Trigonal TaSnPtTe6 from first principles

This crystal was built from TaSnPtSe6 (P312; itself made from SnSe2 by substitution) by replacing Se by Te.

Structure relaxed by r2SCAN+rVV10 in the program VASP. Also run on that structure: the hybrid HSE06 (VASP) and LDA (GPAW). Relaxed separately: rev-vdW-DF2 (VASP).

Computing times, on virtual CPUs of a shared Intel Xeon server
Method | k-points | One run
r2SCAN+rVV10 (VASP) | 5×5×5 | not given
rev-vdW-DF2 (VASP) | 5×5×5 | not given
LDA (GPAW) | 5×5×5 | 2.8 min on 2 CPUs
MS-PBEl (VASP) | 5×5×5 | not given
revTPSS (VASP) | 5×5×5 | not given
HSE06 (VASP) | 6×6×6 | not given
One run is the wall time to compute the 9-atom cell from scratch, at fixed geometry with those k-points, plus any analysis of its bands, orbitals and charges, which differs between methods. HSE06 (VASP) takes its exact exchange from every second k-point along each axis.

A machine-learned potential finds that this structure, once disturbed, distorts and gains at least 10 meV per atom. HSE06 tends to make a metal's bands too wide and its moments too large, so a GGA is often nearer to measurement. The density of states is a broadened average over interpolated bands, and can be 20% or more from the value at the Fermi level itself.

The crystal is trigonal (P312). Its primitive cell in POSCAR format:
TaSnPtTe6
1.0
-3.5685 -6.1808 0
7.137 0 0
0 0 6.1751
Te Sn Ta Pt
6 1 1 1
Direct
0.3061 0.3416 0.7504
0.0355 0.3416 0.2496
0.0355 0.6939 0.7504
0.6584 0.6939 0.2496
0.6584 0.9645 0.7504
0.3061 0.9645 0.2496
0.6667 0.3333 0
0 0 0
0.3333 0.6667 0

Method | Formation energy (eV/atom) | Volume per atom (Å³) | Density of states at E_F (states/eV per atom)
r2SCAN+rVV10 | −0.259 | 30.27 | 0.54
HSE06 | n/a | n/a | 0.39
rev-vdW-DF2 | −0.199 | 29.83 | 0.57
LDA | n/a | n/a | 0.61

It has no band gap in r2SCAN+rVV10, and the states at the Fermi level are mainly Te p and Ta d. It has none in HSE06 either. With 7×7×7 k-points in place of 5×5×5, r2SCAN+rVV10 gives a density of states at E_F of 0.48 states/eV per atom.